Relaxed structures: La2AlSi

In La2AlSi, every Si atom was replaced by Ga, Ge, Sn or Pb. Each began in the structure of La2AlSi, and the atoms and the lattice relaxed within its symmetry.

La2AlSi (Amm2), relaxed in MS0 (VASP):
{"group": "Amm2", "cell": {"a": 4.121, "b": 4.576, "c": 11.596}, "sites": [["Al", "2a", 0, 0, 0.2946], ["La", "2a", 0, 0, 0.9991], ["La", "2b", 0.5, 0, 0.7148], ["Si", "2b", 0.5, 0, 0.4258]]}

La2AlSi (Amm2), relaxed in HSE06 (our DFT code):
{"group": "Amm2", "cell": {"a": 4.137, "b": 4.58, "c": 11.627}, "sites": [["Al", "2a", 0, 0, 0.2942], ["La", "2a", 0, 0, 0.9988], ["La", "2b", 0.5, 0, 0.7155], ["Si", "2b", 0.5, 0, 0.4258]]}

La2AlGa (Amm2), relaxed in PBEsol (our DFT code):
{"group": "Amm2", "cell": {"a": 4.213, "b": 4.484, "c": 11.521}, "sites": [["Al", "2a", 0, 0, 0.2955], ["Ga", "2b", 0.5, 0, 0.4251], ["La", "2a", 0, 0, 0.0031], ["La", "2b", 0.5, 0, 0.7106]]}

La2AlGa (Amm2), relaxed in MS0 (VASP):
{"group": "Amm2", "cell": {"a": 4.273, "b": 4.588, "c": 11.564}, "sites": [["Al", "2a", 0, 0, 0.2949], ["Ga", "2b", 0.5, 0, 0.4259], ["La", "2a", 0, 0, 0.9983], ["La", "2b", 0.5, 0, 0.7151]]}

La2AlGa (Amm2), relaxed in HSE06 (our DFT code):
{"group": "Amm2", "cell": {"a": 4.303, "b": 4.639, "c": 11.67}, "sites": [["Al", "2a", 0, 0, 0.2944], ["Ga", "2b", 0.5, 0, 0.4254], ["La", "2a", 0, 0, 0.9966], ["La", "2b", 0.5, 0, 0.718]]}

La2AlGe (Amm2), relaxed in r2SCAN (our DFT code):
{"group": "Amm2", "cell": {"a": 4.175, "b": 4.63, "c": 11.627}, "sites": [["Al", "2a", 0, 0, 0.2917], ["Ge", "2b", 0.5, 0, 0.4291], ["La", "2a", 0, 0, 0.9984], ["La", "2b", 0.5, 0, 0.715]]}

La2AlGe (Amm2), relaxed in PBEsol (our DFT code):
{"group": "Amm2", "cell": {"a": 4.119, "b": 4.522, "c": 11.517}, "sites": [["Al", "2a", 0, 0, 0.2916], ["Ge", "2b", 0.5, 0, 0.4293], ["La", "2a", 0, 0, 0.0007], ["La", "2b", 0.5, 0, 0.7128]]}

La2AlGe (Amm2), relaxed in MS0 (VASP):
{"group": "Amm2", "cell": {"a": 4.164, "b": 4.59, "c": 11.587}, "sites": [["Al", "2a", 0, 0, 0.2915], ["Ge", "2b", 0.5, 0, 0.4299], ["La", "2a", 0, 0, 0.9981], ["La", "2b", 0.5, 0, 0.7148]]}

La2AlGe (Amm2), relaxed in HSE06 (our DFT code):
{"group": "Amm2", "cell": {"a": 4.178, "b": 4.606, "c": 11.658}, "sites": [["Al", "2a", 0, 0, 0.2913], ["Ge", "2b", 0.5, 0, 0.4286], ["La", "2a", 0, 0, 0.9986], ["La", "2b", 0.5, 0, 0.7158]]}

La2AlSn (Amm2), relaxed in PBEsol (our DFT code):
{"group": "Amm2", "cell": {"a": 4.317, "b": 4.661, "c": 11.814}, "sites": [["Al", "2a", 0, 0, 0.2832], ["La", "2a", 0, 0, 0.0019], ["La", "2b", 0.5, 0, 0.7176], ["Sn", "2b", 0.5, 0, 0.4315]]}

La2AlSn (Amm2), relaxed in MS0 (VASP):
{"group": "Amm2", "cell": {"a": 4.355, "b": 4.726, "c": 11.898}, "sites": [["Al", "2a", 0, 0, 0.2834], ["La", "2a", 0, 0, 0.9997], ["La", "2b", 0.5, 0, 0.7194], ["Sn", "2b", 0.5, 0, 0.4318]]}

La2AlSn (Amm2), relaxed in HSE06 (our DFT code):
{"group": "Amm2", "cell": {"a": 4.367, "b": 4.752, "c": 11.922}, "sites": [["Al", "2a", 0, 0, 0.2832], ["La", "2a", 0, 0, 0.0001], ["La", "2b", 0.5, 0, 0.7197], ["Sn", "2b", 0.5, 0, 0.4313]]}

La2AlPb (Amm2), relaxed in PBEsol (our DFT code):
{"group": "Amm2", "cell": {"a": 4.364, "b": 4.703, "c": 11.867}, "sites": [["Al", "2a", 0, 0, 0.2795], ["La", "2a", 0, 0, 0.0013], ["La", "2b", 0.5, 0, 0.719], ["Pb", "2b", 0.5, 0, 0.4344]]}

La2AlPb (Amm2), relaxed in MS0 (VASP):
{"group": "Amm2", "cell": {"a": 4.402, "b": 4.772, "c": 11.938}, "sites": [["Al", "2a", 0, 0, 0.2797], ["La", "2a", 0, 0, 0.9991], ["La", "2b", 0.5, 0, 0.7206], ["Pb", "2b", 0.5, 0, 0.435]]}

La2AlPb (Amm2), relaxed in HSE06 (our DFT code):
{"group": "Amm2", "cell": {"a": 4.412, "b": 4.789, "c": 11.961}, "sites": [["Al", "2a", 0, 0, 0.2794], ["La", "2a", 0, 0, 0.9998], ["La", "2b", 0.5, 0, 0.7209], ["Pb", "2b", 0.5, 0, 0.4343]]}

La2AlGa (Amm2), held on the lattice of La2AlSi, relaxed in r2SCAN (our DFT code):
{"group": "Amm2", "cell": {"a": 4.138, "b": 4.606, "c": 11.604}, "sites": [["Al", "2a", 0, 0, 0.2948], ["Ga", "2b", 0.5, 0, 0.4262], ["La", "2a", 0, 0, 0.9993], ["La", "2b", 0.5, 0, 0.7141]]}

La2AlGa (Amm2), held on the lattice of La2AlSi, relaxed in PBEsol (our DFT code):
{"group": "Amm2", "cell": {"a": 4.082, "b": 4.493, "c": 11.482}, "sites": [["Al", "2a", 0, 0, 0.2946], ["Ga", "2b", 0.5, 0, 0.4265], ["La", "2a", 0, 0, 0.0042], ["La", "2b", 0.5, 0, 0.7089]]}

La2AlGa (Amm2), held on the lattice of La2AlSi, relaxed in MS0 (VASP):
{"group": "Amm2", "cell": {"a": 4.121, "b": 4.576, "c": 11.596}, "sites": [["Al", "2a", 0, 0, 0.2944], ["Ga", "2b", 0.5, 0, 0.4267], ["La", "2a", 0, 0, 0], ["La", "2b", 0.5, 0, 0.7132]]}

La2AlGa (Amm2), held on the lattice of La2AlSi, relaxed in HSE06 (our DFT code):
{"group": "Amm2", "cell": {"a": 4.137, "b": 4.581, "c": 11.624}, "sites": [["Al", "2a", 0, 0, 0.2943], ["Ga", "2b", 0.5, 0, 0.4264], ["La", "2a", 0, 0, 0.999], ["La", "2b", 0.5, 0, 0.7146]]}
